Relaxed structures: CdSnAs2

In CdSnAs2, one Sn atom in 8 was replaced by Li, Co or Au. All runs used one cell of 32 atoms, in which the atoms and the lattice relaxed.

CdSnAs2 (I-42d), relaxed in vdW-DF3-opt2 (Quantum ESPRESSO):
{"group": "I-42d", "cell": {"a": 6.172, "c": 12.045}, "sites": [["As", "8d", 0.248, 0.25, 0.625], ["Cd", "4a", 0, 0, 0], ["Sn", "4b", 0, 0, 0.5]]}

Li substituting for Sn in CdSnAs2 (I-42d), 1 in 8, relaxed in r2SCAN (our DFT code):
{"group": "I-4", "cell": {"a": 8.629, "c": 24.038}, "sites": [["As", "8g", 0.0012, 0.248, 0.8113], ["As", "8g", 0.0016, 0.7489, 0.0617], ["As", "8g", 0.0019, 0.2542, 0.3144], ["As", "8g", 0.0028, 0.7635, 0.5611], ["Cd", "4e", 0, 0, 0.2533], ["Cd", "4f", 0, 0.5, 0.5058], ["Cd", "8g", 0.2447, 0.2542, 0.6232], ["Li", "2b", 0, 0, 0.5], ["Sn", "2a", 0, 0, 0], ["Sn", "2c", 0, 0.5, 0.25], ["Sn", "2d", 0, 0.5, 0.75], ["Sn", "8g", 0.2451, 0.7464, 0.6233]]}

Li substituting for Sn in CdSnAs2 (I-42d), 1 in 8, relaxed in PBEsol (our DFT code):
{"group": "I-4", "cell": {"a": 8.576, "c": 23.9}, "sites": [["As", "8g", 0, 0.2536, 0.0615], ["As", "8g", 0.0004, 0.2463, 0.8115], ["As", "8g", 0.0006, 0.7474, 0.3146], ["As", "8g", 0.001, 0.765, 0.5601], ["Cd", "4e", 0, 0, 0.2534], ["Cd", "4f", 0, 0.5, 0.5066], ["Cd", "8g", 0.2443, 0.2554, 0.6229], ["Li", "2b", 0, 0, 0.5], ["Sn", "2a", 0, 0, 0], ["Sn", "2c", 0, 0.5, 0.25], ["Sn", "2d", 0, 0.5, 0.75], ["Sn", "8g", 0.2445, 0.7472, 0.6229]]}

Li substituting for Sn in CdSnAs2 (I-42d), 1 in 8, relaxed in HSE06 (our DFT code):
{"group": "I-4", "cell": {"a": 8.611, "c": 24.21}, "sites": [["As", "8g", 0.0015, 0.2482, 0.8109], ["As", "8g", 0.002, 0.7505, 0.0622], ["As", "8g", 0.0026, 0.2548, 0.3141], ["As", "8g", 0.0035, 0.7635, 0.5619], ["Cd", "4e", 0, 0, 0.2535], ["Cd", "4f", 0, 0.5, 0.5044], ["Cd", "8g", 0.2444, 0.2541, 0.6236], ["Li", "2b", 0, 0, 0.5], ["Sn", "2a", 0, 0, 0], ["Sn", "2c", 0, 0.5, 0.25], ["Sn", "2d", 0, 0.5, 0.75], ["Sn", "8g", 0.2456, 0.7459, 0.6238]]}

Co substituting for Sn in CdSnAs2 (I-42d), 1 in 8, spin-polarized, relaxed in r2SCAN (our DFT code):
{"group": "I-4", "cell": {"a": 8.644, "c": 23.626}, "sites": [["As", "8g", 0.0011, 0.2489, 0.3121], ["As", "8g", 0.0017, 0.7762, 0.5544], ["As", "8g", 0.002, 0.7496, 0.062], ["As", "8g", 0.0027, 0.2557, 0.8156], ["Cd", "4e", 0, 0, 0.2465], ["Cd", "4f", 0, 0.5, 0.5037], ["Cd", "8g", 0.2425, 0.2475, 0.6221], ["Co", "2b", 0, 0, 0.5], ["Sn", "2a", 0, 0, 0], ["Sn", "2c", 0, 0.5, 0.25], ["Sn", "2d", 0, 0.5, 0.75], ["Sn", "8g", 0.2424, 0.7548, 0.6219]]}

Co substituting for Sn in CdSnAs2 (I-42d), 1 in 8, spin-polarized, relaxed in PBEsol (our DFT code):
{"group": "I-4", "cell": {"a": 8.592, "c": 23.463}, "sites": [["As", "8g", 0.0006, 0.7537, 0.3119], ["As", "8g", 0.001, 0.7473, 0.0618], ["As", "8g", 0.0019, 0.2549, 0.8164], ["As", "8g", 0.0024, 0.2186, 0.5525], ["Cd", "4e", 0, 0, 0.2456], ["Cd", "4f", 0, 0.5, 0.5043], ["Cd", "8g", 0.2428, 0.2472, 0.6222], ["Co", "2b", 0, 0, 0.5], ["Sn", "2a", 0, 0, 0], ["Sn", "2c", 0, 0.5, 0.25], ["Sn", "2d", 0, 0.5, 0.75], ["Sn", "8g", 0.24, 0.7563, 0.6211]]}

Au substituting for Sn in CdSnAs2 (I-42d), 1 in 8, relaxed in r2SCAN (our DFT code):
{"group": "I-4", "cell": {"a": 8.669, "c": 23.874}, "sites": [["As", "8g", 0.0003, 0.2395, 0.5589], ["As", "8g", 0.0014, 0.2518, 0.8129], ["As", "8g", 0.0027, 0.7507, 0.0621], ["As", "8g", 0.0033, 0.2518, 0.3133], ["Au", "2b", 0, 0, 0.5], ["Cd", "4e", 0, 0, 0.2504], ["Cd", "4f", 0, 0.5, 0.5024], ["Cd", "8g", 0.2477, 0.2499, 0.6239], ["Sn", "2a", 0, 0, 0], ["Sn", "2c", 0, 0.5, 0.25], ["Sn", "2d", 0, 0.5, 0.75], ["Sn", "8g", 0.2446, 0.7488, 0.623]]}

Au substituting for Sn in CdSnAs2 (I-42d), 1 in 8, relaxed in PBEsol (our DFT code):
{"group": "I-4", "cell": {"a": 8.614, "c": 23.804}, "sites": [["As", "8g", 0.0005, 0.2498, 0.8128], ["As", "8g", 0.001, 0.2503, 0.3135], ["As", "8g", 0.0017, 0.7484, 0.0619], ["As", "8g", 0.0031, 0.2388, 0.5588], ["Au", "2b", 0, 0, 0.5], ["Cd", "4e", 0, 0, 0.2506], ["Cd", "4f", 0, 0.5, 0.5031], ["Cd", "8g", 0.2487, 0.251, 0.6239], ["Sn", "2a", 0, 0, 0], ["Sn", "2c", 0, 0.5, 0.25], ["Sn", "2d", 0, 0.5, 0.75], ["Sn", "8g", 0.2437, 0.7492, 0.6229]]}

Au substituting for Sn in CdSnAs2 (I-42d), 1 in 8, relaxed in vdW-DF3-opt2 (Quantum ESPRESSO):
{"group": "I-4", "cell": {"a": 8.694, "c": 24.002}, "sites": [["As", "8g", 0.0008, 0.2499, 0.8127], ["As", "8g", 0.0013, 0.2508, 0.3135], ["As", "8g", 0.0022, 0.7487, 0.0619], ["As", "8g", 0.0027, 0.2389, 0.5591], ["Au", "2b", 0, 0, 0.5], ["Cd", "4e", 0, 0, 0.2509], ["Cd", "4f", 0, 0.5, 0.5032], ["Cd", "8g", 0.2487, 0.7489, 0.876], ["Sn", "2a", 0, 0, 0], ["Sn", "2c", 0, 0.5, 0.25], ["Sn", "2d", 0, 0.5, 0.75], ["Sn", "8g", 0.2439, 0.7491, 0.6231]]}

Au substituting for Sn in CdSnAs2 (I-42d), 1 in 8, relaxed in HSE06 (our DFT code):
{"group": "I-4", "cell": {"a": 8.68, "c": 23.87}, "sites": [["As", "8g", 0.0006, 0.7605, 0.5593], ["As", "8g", 0.0023, 0.2525, 0.8128], ["As", "8g", 0.0031, 0.7516, 0.0623], ["As", "8g", 0.0037, 0.2522, 0.3132], ["Au", "2b", 0, 0, 0.5], ["Cd", "4e", 0, 0, 0.2503], ["Cd", "4f", 0, 0.5, 0.5019], ["Cd", "8g", 0.2476, 0.25, 0.6241], ["Sn", "2a", 0, 0, 0], ["Sn", "2c", 0, 0.5, 0.25], ["Sn", "2d", 0, 0.5, 0.75], ["Sn", "8g", 0.245, 0.749, 0.6232]]}
